Relaxed structures from a DFT study of interstitial P in Si3N4 (P31c)

They can include metastable forms and reference structures, such as a clean host or a free molecule. Learned potentials proposed many of the starting structures, and made any amorphous part.

A periodic cell (N48PSi36, charge +2, net moment 1 μB), relaxed in HSE06:
85
Lattice="3.8763 -6.7139 5.6197 -7.7525 0 5.6197 -3.8763 -6.7139 -5.6197" pbc="T T T"
N -3.87 -6.74 -3.96
N -6.325 -6.696 -2.601
N -2.623 -4.604 -2.61
N -2.369 -8.852 -2.507
N -1.709 -11.152 -1.261
N -4.996 -9.331 -1.312
N -8.775 -6.41 -1.291
N -1.025 -6.372 -1.29
N -5.545 -4.414 -1.273
N -1.171 -2.605 -1.295
N -3.855 -6.728 -1.178
Si -5.498 -6.145 -1.181
Si -2.574 -5.567 -1.175
Si -3.547 -8.413 -1.132
Si -6.161 -9.6 -0.017
Si -7.957 -7.262 -0.029
Si -0.24 -7.155 0.027
Si -5.225 -3.278 0
Si -2.309 -2.882 -0.011
Si -1.456 -10.075 0.06
N -2.647 -8.852 0.25
N -6.316 -6.752 0.198
N -2.67 -4.571 0.211
N -5.537 -9.026 1.512
N -8.792 -6.964 1.491
N -1.022 -7.037 1.543
N -5.036 -4.1 1.526
N -1.671 -2.322 1.522
Si 0.322 -11.743 1.64
N -1.147 -10.811 1.559
Si -10.291 -7.813 1.591
Si -5.492 -7.287 1.622
N -3.865 -6.714 1.636
Si -3.567 -5.009 1.634
Si -1.637 -0.596 1.641
Si -2.568 -7.842 1.67
N -3.86 -11.197 2.495
N -0.009 -4.462 2.482
N -7.759 -4.437 2.473
Si -4.093 -12.885 2.796
Si -2.303 -10.548 2.843
Si -5.204 -10.167 2.778
Si -0.229 -6.156 2.824
Si -7.967 -6.108 2.776
Si 1.581 -3.944 2.783
Si -6.175 -3.815 2.796
Si -9.118 -3.423 2.799
Si -1.375 -3.45 2.792
N -6.494 -11.325 3.004
N -2.675 -8.861 3.04
N -6.325 -6.654 2.996
N 1.428 -6.654 3.003
N -2.63 -4.609 3.019
N -6.537 -2.135 3.03
P -8.137 -8.852 3.358
N -5.066 -9.32 4.315
N -1.028 -6.412 4.338
N -5.567 -4.397 4.328
Si -6.431 -12.321 4.428
Si -5.498 -6.122 4.428
Si -2.558 -5.596 4.444
Si -7.435 -1.717 4.446
Si -3.567 -8.412 4.458
N -3.879 -6.715 4.451
Si 2.254 -6.184 4.456
N -7.865 -8.935 5.13
N -0.004 -8.954 5.306
N -3.87 -2.243 5.329
Si -6.161 -9.63 5.596
Si -0.229 -7.274 5.618
Si -5.218 -3.291 5.606
N -6.589 -11.282 5.805
N -2.641 -8.844 5.837
N 1.423 -6.76 5.834
N -6.339 -6.748 5.807
N -2.655 -4.573 5.82
N -6.51 -2.139 5.851
N -5.653 -9.022 7.126
N -1.032 -7.018 7.144
N -5.043 -4.167 7.117
Si -5.512 -7.286 7.242
Si -3.538 -5.047 7.231
Si -2.552 -7.849 7.258
N -3.878 -6.737 7.253
N -3.866 -6.729 10.077

A periodic cell (N48PSi36, charge +1), relaxed in HSE06:
85
Lattice="3.8763 -6.7139 5.6197 -7.7525 0 5.6197 -3.8763 -6.7139 -5.6197" pbc="T T T"
N -3.886 -6.732 -3.971
N -6.333 -6.69 -2.606
N -2.657 -4.594 -2.605
N -2.394 -8.818 -2.527
N -1.709 -11.159 -1.252
N -4.993 -9.316 -1.311
N -8.776 -6.417 -1.299
N -5.556 -4.412 -1.279
N -1.18 -2.622 -1.299
N -3.862 -6.713 -1.177
N -1.031 -6.267 -1.196
Si -5.504 -6.143 -1.185
Si -2.586 -5.539 -1.16
Si -3.535 -8.395 -1.14
Si -1.433 -10.056 0.039
Si -6.161 -9.591 -0.018
Si -7.965 -7.255 -0.026
Si -0.244 -7.149 0.04
Si -5.226 -3.286 0.002
Si -2.317 -2.873 -0.011
N -2.638 -8.839 0.246
N -6.315 -6.758 0.193
N -2.707 -4.545 0.222
N -8.834 -6.936 1.449
N -1.153 -10.803 1.549
N -5.532 -9.021 1.511
N -5.051 -4.105 1.529
N -1.671 -2.32 1.522
Si 0.315 -11.738 1.634
Si -10.306 -7.808 1.571
Si -5.474 -7.277 1.617
N -1.01 -7.027 1.57
N -3.848 -6.706 1.631
Si -3.574 -4.998 1.645
Si -1.643 -0.593 1.64
Si -2.553 -7.833 1.668
N -3.864 -11.195 2.487
N -7.781 -4.531 2.504
N 0.025 -4.444 2.502
Si -4.104 -12.881 2.791
Si -2.306 -10.544 2.832
Si -5.219 -10.171 2.774
Si -7.977 -6.269 2.847
Si -0.206 -6.138 2.831
Si -6.215 -3.877 2.794
Si 1.633 -3.893 2.795
Si -9.105 -3.471 2.796
Si -1.352 -3.445 2.794
N -6.473 -11.367 2.982
N -2.674 -8.859 3.036
N 1.435 -6.678 3.008
N -6.257 -6.608 2.981
N -2.614 -4.603 3.019
N -6.57 -2.177 3.012
P -8.107 -8.757 3.341
N -5.069 -9.323 4.31
N -1.014 -6.397 4.343
N -5.556 -4.399 4.328
Si -6.434 -12.329 4.423
Si -5.48 -6.119 4.437
Si -2.546 -5.591 4.445
Si -7.446 -1.737 4.436
Si -3.568 -8.416 4.453
N -3.86 -6.714 4.457
Si 2.254 -6.183 4.453
N -7.854 -8.911 5.163
N -0.014 -8.95 5.305
N -3.873 -2.24 5.336
Si -6.175 -9.62 5.592
Si -0.231 -7.273 5.618
Si -5.22 -3.298 5.605
N -6.603 -11.279 5.792
N -2.642 -8.852 5.829
N -6.327 -6.766 5.806
N 1.42 -6.765 5.831
N -2.65 -4.567 5.817
N -6.52 -2.152 5.841
N -5.633 -9.044 7.129
N -1.036 -7.032 7.144
N -5.059 -4.208 7.089
Si -5.507 -7.304 7.244
Si -3.545 -5.054 7.223
Si -2.558 -7.87 7.258
N -3.873 -6.75 7.251
N -3.867 -6.743 10.073

A periodic cell (N48PSi36, net moment 1 μB), relaxed in HSE06:
85
Lattice="3.8763 -6.7139 5.6197 -7.7525 0 5.6197 -3.8763 -6.7139 -5.6197" pbc="T T T"
N -3.907 -6.702 -3.999
N -2.754 -8.848 -2.64
N -6.347 -6.675 -2.613
N -2.667 -4.593 -2.599
N -1.708 -11.134 -1.272
N -5.049 -9.327 -1.286
N -8.776 -6.424 -1.286
N -5.569 -4.399 -1.287
N -1.177 -2.63 -1.29
Si -3.588 -8.4 -1.185
N -3.891 -6.703 -1.179
N -1.049 -6.307 -1.189
Si -5.523 -6.132 -1.188
Si -2.594 -5.555 -1.163
Si -1.409 -10.027 0.009
Si -6.18 -9.594 -0.001
Si -7.98 -7.258 0.003
Si -0.228 -7.179 0.032
Si -5.22 -3.284 -0.003
Si -2.317 -2.874 -0.009
N -2.622 -8.815 0.19
N -6.327 -6.747 0.195
N -2.706 -4.546 0.216
N -1.161 -10.787 1.532
N -5.509 -9.008 1.505
N -8.845 -6.976 1.483
N -5.046 -4.1 1.524
N -1.693 -2.311 1.523
Si 0.306 -11.727 1.631
Si -10.352 -7.825 1.596
Si -2.545 -7.836 1.632
Si -5.455 -7.262 1.604
N -0.999 -7.043 1.563
N -3.829 -6.701 1.612
Si -3.566 -4.993 1.643
Si -1.651 -0.58 1.633
N -3.882 -11.181 2.49
N -7.784 -4.571 2.531
N 0.013 -4.476 2.501
Si -4.121 -12.867 2.796
Si -2.316 -10.538 2.813
Si -5.248 -10.153 2.794
Si -0.208 -6.154 2.827
Si -6.22 -3.907 2.798
Si 1.595 -3.817 2.796
Si -9.09 -3.495 2.815
Si -1.335 -3.435 2.798
Si -7.958 -6.349 2.878
N -6.449 -11.414 2.973
N -2.67 -8.85 3.012
N 1.43 -6.699 3.012
N -6.195 -6.528 2.952
N -2.613 -4.597 3.017
N -6.582 -2.193 2.998
P -7.779 -8.793 3.406
N -5.022 -9.344 4.342
N -1.018 -6.401 4.345
N -5.546 -4.387 4.343
Si -6.433 -12.341 4.43
Si -3.546 -8.411 4.442
Si 2.247 -6.161 4.442
Si -5.459 -6.106 4.441
Si -2.542 -5.58 4.444
Si -7.449 -1.735 4.425
N -3.845 -6.712 4.455
N -7.767 -8.932 5.251
N -0.01 -8.948 5.295
N -3.88 -2.236 5.352
Si -6.129 -9.636 5.63
Si -0.233 -7.272 5.618
Si -5.23 -3.279 5.618
N -6.579 -11.29 5.8
N -2.624 -8.839 5.821
N -6.311 -6.765 5.803
N 1.413 -6.749 5.823
N -2.667 -4.571 5.827
N -6.519 -2.128 5.816
N -1.036 -7.035 7.147
N -5.063 -4.17 7.112
N -5.583 -9.055 7.156
N -3.877 -6.749 7.248
Si -3.563 -5.05 7.234
Si -2.559 -7.87 7.258
Si -5.504 -7.313 7.25
N -3.878 -6.74 10.061

A periodic cell (N48PSi36, charge -1), relaxed in HSE06:
85
Lattice="3.8763 -6.7139 5.6197 -7.7525 0 5.6197 -3.8763 -6.7139 -5.6197" pbc="T T T"
N -3.913 -6.764 -3.967
N -2.682 -8.895 -2.592
N -6.34 -6.721 -2.602
N -2.607 -4.657 -2.615
N -1.689 -11.139 -1.271
N -5.026 -9.346 -1.271
N -8.862 -6.474 -1.327
N -5.481 -4.463 -1.327
Si -3.535 -8.462 -1.155
N -3.822 -6.761 -1.184
N -0.984 -6.433 -1.241
Si -5.449 -6.193 -1.206
Si -2.531 -5.628 -1.162
N -1.186 -2.67 -1.24
Si -1.248 -10.024 -0.003
Si -6.213 -9.523 -0.003
Si -0.169 -7.336 0.02
Si -2.376 -2.924 0.021
Si -7.953 -7.053 0.062
Si -5.434 -3.386 0.063
N -2.552 -8.851 0.199
N -6.193 -6.899 0.159
N -2.651 -4.625 0.222
P -7.754 -4.49 0.59
N -1.179 -10.845 1.542
N -5.539 -9.051 1.542
N -0.997 -7.046 1.536
N -1.713 -2.351 1.536
Si 0.27 -11.781 1.644
Si -2.515 -7.871 1.628
Si -5.451 -7.329 1.644
N -8.803 -7.085 1.607
N -4.981 -4.107 1.607
Si -1.669 -0.624 1.629
Si -10.34 -7.876 1.652
N -3.828 -6.745 1.652
Si -3.527 -5.041 1.652
N -7.753 -4.493 2.478
N 0.001 -4.492 2.498
N -3.876 -11.206 2.556
Si -4.109 -12.897 2.822
Si -2.295 -10.563 2.822
Si -5.223 -10.159 2.822
Si -7.974 -6.24 2.847
Si -0.235 -6.17 2.818
Si 1.572 -3.858 2.819
Si -6.128 -3.811 2.846
Si -9.155 -3.426 2.848
Si -1.334 -3.449 2.819
N -6.512 -11.314 3.017
N -2.651 -8.869 3.017
N -6.306 -6.668 3.004
N 1.406 -6.68 3.029
N -2.597 -4.615 3.028
N -6.591 -2.152 3.003
N -5.036 -9.253 4.293
N -1.035 -6.419 4.348
Si -6.501 -12.35 4.413
Si -3.554 -8.361 4.412
N -3.877 -6.667 4.435
N -5.581 -4.375 4.378
Si 2.207 -6.159 4.466
Si -5.503 -6.116 4.457
Si -2.546 -5.57 4.466
Si -7.47 -1.732 4.457
N -7.638 -9.005 5.356
N -0.087 -9.047 5.355
N -3.9 -2.139 5.354
Si -0.289 -7.358 5.617
Si -5.205 -3.218 5.639
Si -5.987 -9.755 5.685
N -6.741 -11.354 5.778
N -2.568 -8.649 5.776
N 1.378 -6.815 5.82
N -6.311 -6.722 5.841
N -2.699 -4.524 5.82
N -6.54 -2.128 5.84
N -5.594 -8.998 7.229
N -1.034 -7.01 7.162
Si -3.568 -4.981 7.249
N -5.041 -4.079 7.155
Si -2.57 -7.795 7.263
Si -5.513 -7.272 7.272
N -3.887 -6.681 7.273
N -3.93 -6.762 10.055

A periodic cell (N48PSi36, charge -2, net moment 1 μB), relaxed in HSE06:
85
Lattice="3.8763 -6.7139 5.6197 -7.7525 0 5.6197 -3.8763 -6.7139 -5.6197" pbc="T T T"
N -3.917 -6.768 -3.958
N -2.672 -8.894 -2.596
N -6.352 -6.727 -2.597
N -2.601 -4.663 -2.605
N -8.927 -6.562 -1.376
N -5.371 -4.474 -1.377
N -1.695 -11.144 -1.275
N -5.02 -9.349 -1.275
Si -3.523 -8.47 -1.155
N -3.817 -6.777 -1.179
N -1.012 -6.493 -1.229
Si -5.438 -6.194 -1.212
Si -2.531 -5.639 -1.155
N -1.226 -2.615 -1.229
Si -1.235 -10.033 -0.003
Si -6.212 -9.505 -0.003
Si -0.162 -7.364 0.018
Si -2.405 -2.916 0.017
Si -7.952 -6.964 0.051
Si -5.509 -3.429 0.05
N -2.547 -8.865 0.203
N -6.176 -6.88 0.168
N -2.657 -4.624 0.226
P -7.753 -4.492 0.223
N -1.181 -10.857 1.534
N -5.526 -9.046 1.534
N -0.992 -7.06 1.537
N -1.727 -2.349 1.537
Si -2.512 -7.878 1.632
N -8.799 -7.039 1.607
N -5.023 -4.126 1.607
Si -1.675 -0.623 1.632
Si 0.277 -11.782 1.656
Si -10.322 -7.861 1.651
Si -5.453 -7.322 1.656
N -3.822 -6.747 1.662
Si -3.549 -5.034 1.651
N 0.001 -4.492 2.494
N -3.876 -11.206 2.555
N -7.752 -4.493 2.74
Si -4.125 -12.9 2.825
Si -2.284 -10.575 2.825
Si -5.218 -10.143 2.825
Si -0.235 -6.174 2.812
Si 1.575 -3.855 2.812
Si -1.338 -3.447 2.812
Si -7.976 -6.2 2.876
Si -6.161 -3.832 2.875
Si -9.118 -3.445 2.875
N -6.511 -11.302 3.022
N -2.641 -8.876 3.023
N -6.302 -6.66 3.015
N 1.402 -6.69 3.024
N -2.603 -4.607 3.023
N -6.599 -2.153 3.014
N -5.081 -9.153 4.243
N -1.036 -6.412 4.344
Si -6.507 -12.359 4.408
Si -3.559 -8.351 4.408
N -3.864 -6.656 4.441
N -5.513 -4.368 4.391
Si 2.194 -6.166 4.466
Si -5.493 -6.111 4.465
Si -2.545 -5.556 4.466
Si -7.479 -1.726 4.465
N -0.121 -9.053 5.369
N -7.617 -9.031 5.369
N -3.889 -2.105 5.369
Si -0.304 -7.366 5.617
Si -5.183 -3.197 5.637
Si -5.918 -9.796 5.67
N -6.732 -11.377 5.788
N -2.595 -8.647 5.787
N 1.364 -6.814 5.823
N -6.309 -6.728 5.846
N -2.692 -4.512 5.823
N -6.537 -2.124 5.846
N -5.556 -9.026 7.226
N -1.045 -7.001 7.154
N -5.032 -4.067 7.157
Si -2.575 -7.8 7.275
Si -5.508 -7.296 7.271
N -3.888 -6.675 7.282
Si -3.563 -4.975 7.251
N -3.946 -6.757 10.06

A periodic cell (N48PSi36, charge -3), relaxed in HSE06:
85
Lattice="3.8763 -6.7139 5.6197 -7.7525 0 5.6197 -3.8763 -6.7139 -5.6197" pbc="T T T"
N -3.882 -6.72 -3.971
N -2.693 -8.87 -2.576
N -6.321 -6.726 -2.583
N -2.571 -4.631 -2.626
N -5.12 -4.295 -1.494
N -8.945 -6.62 -1.357
N -1.712 -11.122 -1.276
N -4.993 -9.395 -1.277
N -1.028 -6.42 -1.261
N -1.212 -2.579 -1.253
Si -3.591 -8.392 -1.162
N -3.886 -6.701 -1.152
Si -2.585 -5.596 -1.17
Si -5.61 -6.064 -1.072
Si -1.349 -9.983 -0.019
Si -6.196 -9.337 0.021
Si -0.221 -7.274 0
Si -7.915 -7.126 0.049
P -7.157 -5.004 0.028
Si -5.325 -3.391 0.014
Si -2.352 -2.883 0.028
N -6.101 -7.43 0.095
N -2.613 -8.811 0.21
N -2.649 -4.587 0.233
N -1.156 -10.818 1.474
N -1.013 -7.039 1.544
N -1.676 -2.33 1.546
Si 0.315 -11.733 1.643
N -5.499 -9.115 1.647
Si -2.557 -7.837 1.648
N -8.805 -7.075 1.601
Si -10.327 -7.858 1.659
Si -5.457 -7.393 1.683
N -3.857 -6.705 1.681
Si -3.541 -4.998 1.671
N -4.911 -3.962 1.671
Si -1.639 -0.59 1.667
N 0.009 -4.5 2.475
N -3.817 -11.213 2.566
N -7.731 -4.448 2.678
Si -2.22 -10.538 2.826
Si -7.976 -6.155 2.805
Si -0.237 -6.169 2.83
Si 1.558 -3.833 2.817
Si -1.326 -3.451 2.825
Si -4.077 -12.9 2.894
Si -5.171 -10.208 2.883
Si -6.143 -3.801 2.867
Si -9.09 -3.43 2.854
N -2.674 -8.848 3.025
N -6.316 -6.677 3.01
N 1.41 -6.698 3.031
N -2.574 -4.631 3.037
N -6.597 -2.13 3.038
N -6.496 -11.323 3.052
Si -6.453 -12.356 4.441
N -5.043 -9.279 4.364
N -1.021 -6.397 4.372
N -5.563 -4.408 4.393
Si -3.544 -8.395 4.466
N -3.862 -6.687 4.472
Si -5.496 -6.134 4.451
Si 2.209 -6.145 4.473
Si -2.545 -5.538 4.508
Si -7.466 -1.696 4.479
N -7.736 -8.962 5.313
N -3.976 -2.213 5.342
N -0.04 -8.967 5.389
Si -6.158 -9.622 5.632
Si -0.253 -7.299 5.66
Si -5.245 -3.264 5.656
N -6.551 -11.31 5.822
N -2.582 -8.733 5.834
N -6.323 -6.753 5.838
N -2.686 -4.482 5.84
N 1.402 -6.759 5.851
N -6.58 -2.156 5.875
N -5.556 -9.032 7.172
N -1.025 -6.979 7.184
N -5.044 -4.098 7.184
Si -2.54 -7.805 7.288
Si -5.493 -7.287 7.27
N -3.872 -6.684 7.285
Si -3.534 -4.968 7.253
N -3.928 -6.716 10.098

A periodic cell (N48PSi36, charge -5), relaxed in HSE06:
85
Lattice="3.8763 -6.7139 5.6197 -7.7525 0 5.6197 -3.8763 -6.7139 -5.6197" pbc="T T T"
N -3.91 -6.747 -3.978
N -2.583 -4.626 -2.658
N -2.704 -8.89 -2.59
N -6.391 -6.771 -2.596
N -8.972 -6.629 -1.402
N -0.97 -6.454 -1.382
N -1.732 -11.132 -1.291
N -5.014 -9.424 -1.316
N -5.254 -4.29 -1.348
N -1.291 -2.474 -1.275
Si -3.603 -8.407 -1.179
Si -2.485 -5.64 -1.219
N -3.81 -6.72 -1.146
Si -5.313 -5.856 -0.415
Si -0.228 -7.283 -0.093
Si -1.351 -10.025 -0.008
Si -6.19 -9.357 -0.006
Si -7.891 -7.122 -0.019
Si -2.359 -2.886 0.023
N -6.058 -7.436 0.146
Si -5.283 -3.241 0.057
N -2.629 -8.883 0.202
N -2.585 -4.585 0.157
P -7.333 -5.029 0.389
Si -3.819 -5.134 1.352
N -1.175 -10.853 1.512
N -8.833 -7.132 1.537
N -0.994 -7.086 1.489
N -1.693 -2.329 1.521
Si 0.299 -11.772 1.637
N -5.526 -9.195 1.643
Si -10.348 -7.88 1.645
Si -2.511 -7.922 1.65
Si -5.408 -7.481 1.731
N -4.926 -3.757 1.715
Si -1.699 -0.585 1.7
N -3.799 -6.867 1.793
N -0.026 -4.497 2.442
Si -7.86 -6.049 2.524
N -3.847 -11.257 2.648
Si -0.28 -6.164 2.774
Si 1.525 -3.841 2.802
Si -1.427 -3.5 2.775
Si -4.081 -12.966 2.86
Si -2.25 -10.627 2.881
Si -5.2 -10.255 2.893
N -2.664 -4.686 2.906
N -7.732 -4.353 2.949
Si -6.14 -3.714 2.909
Si -9.118 -3.4 2.879
N -6.538 -11.339 3.034
N -2.639 -8.919 3.044
N -6.265 -6.679 2.99
N 1.38 -6.681 2.997
N -6.625 -2.054 3.046
N -1.056 -6.391 4.321
Si -6.473 -12.375 4.42
N -5.05 -9.306 4.355
Si -3.557 -8.399 4.433
Si 2.18 -6.15 4.449
Si -5.503 -6.12 4.429
Si -2.603 -5.523 4.397
N -5.508 -4.393 4.392
N -3.884 -6.705 4.48
Si -7.51 -1.677 4.477
N -7.742 -8.994 5.306
N -3.962 -2.202 5.307
N -0.035 -8.912 5.356
Si -6.164 -9.653 5.631
Si -0.265 -7.242 5.625
Si -5.236 -3.247 5.643
N -6.617 -11.328 5.793
N -2.629 -8.716 5.826
N -6.335 -6.76 5.804
N 1.381 -6.723 5.834
N -2.715 -4.498 5.787
N -6.606 -2.177 5.848
N -1.086 -6.939 7.121
N -5.575 -9.032 7.161
Si -5.53 -7.284 7.243
Si -3.556 -4.965 7.214
N -5.058 -4.082 7.171
Si -2.581 -7.772 7.274
N -3.916 -6.67 7.27
N -3.958 -6.706 10.094

A periodic cell (N48PSi36, charge -4, net moment 1 μB), relaxed in HSE06:
85
Lattice="3.8763 -6.7139 5.6197 -7.7525 0 5.6197 -3.8763 -6.7139 -5.6197" pbc="T T T"
N -3.883 -6.725 -3.973
N -2.678 -8.88 -2.582
N -2.553 -4.639 -2.641
N -6.303 -6.713 -2.546
N -5.097 -4.287 -1.537
N -8.951 -6.624 -1.356
N -1.714 -11.13 -1.28
N -4.997 -9.398 -1.286
N -1.006 -6.422 -1.258
N -1.22 -2.574 -1.25
Si -3.584 -8.399 -1.168
N -3.841 -6.723 -1.178
Si -2.571 -5.601 -1.179
Si -5.552 -6.002 -0.981
Si -1.338 -9.991 -0.026
Si -6.197 -9.32 0.017
Si -0.209 -7.282 0.001
Si -7.891 -7.095 0.043
P -7.272 -4.907 -0.043
Si -5.405 -3.48 0.027
Si -2.372 -2.886 0.031
N -6.093 -7.42 0.117
N -2.604 -8.825 0.206
N -2.625 -4.593 0.224
N -1.163 -10.825 1.463
N -1.001 -7.055 1.545
N -1.681 -2.329 1.547
Si 0.304 -11.737 1.648
N -5.503 -9.122 1.644
Si -2.544 -7.855 1.648
N -8.793 -7.065 1.6
Si -3.589 -5.019 1.616
Si -10.319 -7.85 1.662
Si -5.433 -7.4 1.687
N -3.836 -6.735 1.697
N -4.922 -3.942 1.706
Si -1.648 -0.588 1.694
N -3.821 -11.216 2.535
N 0.005 -4.505 2.474
N -7.721 -4.444 2.696
Si -2.226 -10.546 2.819
Si -0.241 -6.175 2.834
Si -7.967 -6.149 2.809
Si 1.556 -3.84 2.814
Si -1.344 -3.462 2.816
Si -4.056 -12.899 2.912
Si -5.166 -10.21 2.88
Si -6.141 -3.787 2.886
Si -9.083 -3.43 2.856
N -2.675 -8.857 3.026
N -6.304 -6.664 3.002
N 1.409 -6.702 3.032
N -2.587 -4.648 3.006
N -6.612 -2.121 3.048
N -6.498 -11.319 3.052
N -5.056 -9.245 4.342
Si -6.453 -12.353 4.442
N -1.024 -6.401 4.375
Si -5.492 -6.128 4.45
N -5.567 -4.401 4.411
Si -3.541 -8.389 4.466
N -3.862 -6.68 4.473
Si 2.201 -6.153 4.483
Si -2.549 -5.532 4.491
Si -7.475 -1.691 4.488
N -7.724 -8.968 5.309
N -3.975 -2.199 5.336
N -0.064 -8.994 5.404
Si -6.139 -9.634 5.628
Si -0.265 -7.328 5.668
Si -5.239 -3.251 5.66
N -6.587 -11.308 5.815
N -2.59 -8.713 5.839
N -6.315 -6.752 5.839
N -2.69 -4.479 5.83
N 1.395 -6.771 5.859
N -6.58 -2.152 5.88
N -5.551 -9.034 7.172
N -1.019 -6.983 7.199
Si -3.53 -4.964 7.248
N -5.042 -4.095 7.183
Si -2.538 -7.802 7.292
Si -5.489 -7.288 7.271
N -3.872 -6.677 7.293
N -3.934 -6.713 10.102

A periodic cell (N48PSi36, charge +3), relaxed in DD-RSH-CAM:
85
Lattice="3.8763 -6.7139 5.6197 -7.7525 0 5.6197 -3.8763 -6.7139 -5.6197" pbc="T T T"
N -3.891 -6.711 -3.967
N -2.735 -8.87 -2.616
N -6.324 -6.663 -2.59
N -2.631 -4.611 -2.542
N -1.459 -10.957 -1.391
N -5.057 -9.342 -1.251
N -1.047 -6.457 -1.272
N -8.791 -6.405 -1.274
Si -3.602 -8.418 -1.172
N -5.576 -4.403 -1.239
N -1.174 -2.599 -1.238
N -3.886 -6.725 -1.145
Si -5.513 -6.137 -1.145
Si -2.575 -5.605 -1.126
Si -6.189 -9.594 0.032
Si -7.983 -7.272 0.026
Si -0.222 -7.24 -0.005
Si -5.223 -3.272 0.032
Si -2.319 -2.895 0.033
Si -1.445 -10.014 0.15
N -2.65 -8.84 0.223
N -6.341 -6.756 0.223
N -2.678 -4.582 0.247
N -1.001 -7.126 1.538
N -8.805 -7.009 1.54
N -1.181 -10.829 1.595
N -5.557 -9.014 1.558
Si -10.33 -7.825 1.637
N -5.055 -4.103 1.551
N -1.712 -2.297 1.554
Si -1.641 -0.567 1.646
Si 0.317 -11.746 1.715
Si -2.593 -7.848 1.665
Si -5.515 -7.271 1.651
N -3.88 -6.713 1.663
Si -3.585 -5.008 1.664
N -3.923 -11.216 2.545
N -7.774 -4.476 2.547
N -0.086 -4.506 2.533
Si 1.43 -3.827 2.694
Si -4.089 -12.91 2.825
Si -5.143 -10.077 2.833
Si -7.992 -6.159 2.815
Si -0.255 -6.2 2.829
Si -6.196 -3.834 2.821
Si -1.421 -3.424 2.838
Si -2.344 -10.566 2.883
Si -9.107 -3.451 2.886
N -2.745 -8.88 3.031
N -6.351 -6.695 3.036
N 1.429 -6.623 3.021
N -6.566 -2.147 3.04
N -2.666 -4.6 3.056
N -6.682 -11.098 3.178
P -7.892 -9.783 3.558
N -1.055 -6.43 4.347
N -5.032 -9.328 4.397
Si 2.284 -6.183 4.436
Si -5.516 -6.139 4.447
N -5.581 -4.411 4.352
Si -3.549 -8.391 4.489
N -3.888 -6.707 4.486
Si -2.573 -5.591 4.465
Si -7.44 -1.721 4.466
Si -6.415 -12.34 4.561
N -7.725 -9.105 5.221
N -0.001 -8.944 5.35
N -3.885 -2.245 5.36
Si -0.234 -7.263 5.629
Si -5.24 -3.267 5.593
Si -6.052 -9.67 5.732
N -6.332 -6.801 5.827
N 1.419 -6.677 5.82
N -6.506 -2.112 5.845
N -6.526 -11.313 5.913
N -2.621 -8.816 5.854
N -2.662 -4.579 5.875
N -5.101 -4.155 7.124
N -5.59 -9.023 7.227
N -1.035 -7.006 7.167
Si -3.615 -5.045 7.201
Si -2.546 -7.851 7.285
Si -5.511 -7.288 7.277
N -3.871 -6.718 7.304
N -3.854 -6.71 10.085

A periodic cell (N48PSi36, charge +2, net moment 1 μB), relaxed in DD-RSH-CAM:
85
Lattice="3.8763 -6.7139 5.6197 -7.7525 0 5.6197 -3.8763 -6.7139 -5.6197" pbc="T T T"
N -3.869 -6.739 -3.966
N -6.319 -6.683 -2.609
N -2.619 -4.611 -2.617
N -2.365 -8.855 -2.512
N -1.71 -11.157 -1.257
N -4.994 -9.33 -1.309
N -8.775 -6.413 -1.291
N -1.028 -6.372 -1.29
N -5.545 -4.413 -1.272
N -1.171 -2.606 -1.294
N -3.855 -6.73 -1.183
Si -5.496 -6.145 -1.183
Si -2.577 -5.567 -1.178
Si -3.543 -8.412 -1.126
Si -6.162 -9.599 -0.012
Si -7.957 -7.264 -0.029
Si -0.242 -7.15 0.027
Si -5.223 -3.279 0.004
Si -2.311 -2.881 -0.009
Si -1.462 -10.077 0.06
N -6.313 -6.763 0.19
N -2.682 -4.568 0.203
N -2.641 -8.847 0.252
N -5.54 -9.027 1.517
N -8.785 -6.964 1.493
N -1.022 -7.035 1.544
N -5.038 -4.1 1.529
N -1.67 -2.324 1.523
Si 0.322 -11.743 1.636
N -1.149 -10.81 1.559
Si -10.285 -7.806 1.582
Si -5.492 -7.287 1.62
N -3.867 -6.712 1.634
Si -3.568 -5.009 1.631
Si -1.635 -0.596 1.637
Si -2.571 -7.839 1.671
N -3.86 -11.199 2.51
N -0.01 -4.46 2.499
N -7.76 -4.437 2.488
Si -4.093 -12.884 2.799
Si -2.305 -10.548 2.847
Si -5.203 -10.17 2.78
Si -0.228 -6.155 2.827
Si -7.966 -6.105 2.78
Si 1.582 -3.951 2.791
Si -6.177 -3.816 2.8
Si -9.119 -3.425 2.802
Si -1.375 -3.448 2.796
N -6.488 -11.332 2.996
N -2.683 -8.863 3.035
N -6.323 -6.645 2.989
N 1.431 -6.648 2.995
N -2.619 -4.618 3.012
N -6.55 -2.138 3.021
P -8.166 -8.848 3.4
N -5.064 -9.322 4.315
N -1.026 -6.413 4.339
N -5.566 -4.397 4.33
Si -6.431 -12.322 4.423
N -3.881 -6.715 4.446
Si -5.499 -6.123 4.424
Si -2.559 -5.598 4.441
Si -7.436 -1.715 4.443
Si -3.566 -8.411 4.456
Si 2.255 -6.187 4.451
N -7.869 -8.935 5.145
N -0.005 -8.955 5.322
N -3.868 -2.243 5.34
Si -6.155 -9.633 5.595
Si -0.228 -7.276 5.621
Si -5.213 -3.291 5.607
N -6.598 -11.279 5.798
N -2.629 -8.834 5.83
N -6.339 -6.759 5.8
N 1.428 -6.772 5.826
N -2.666 -4.57 5.811
N -6.498 -2.132 5.843
N -5.654 -9.023 7.127
N -1.031 -7.017 7.144
N -5.046 -4.162 7.12
Si -5.51 -7.285 7.238
N -3.877 -6.734 7.246
Si -3.541 -5.045 7.227
Si -2.553 -7.846 7.255
N -3.866 -6.729 10.071
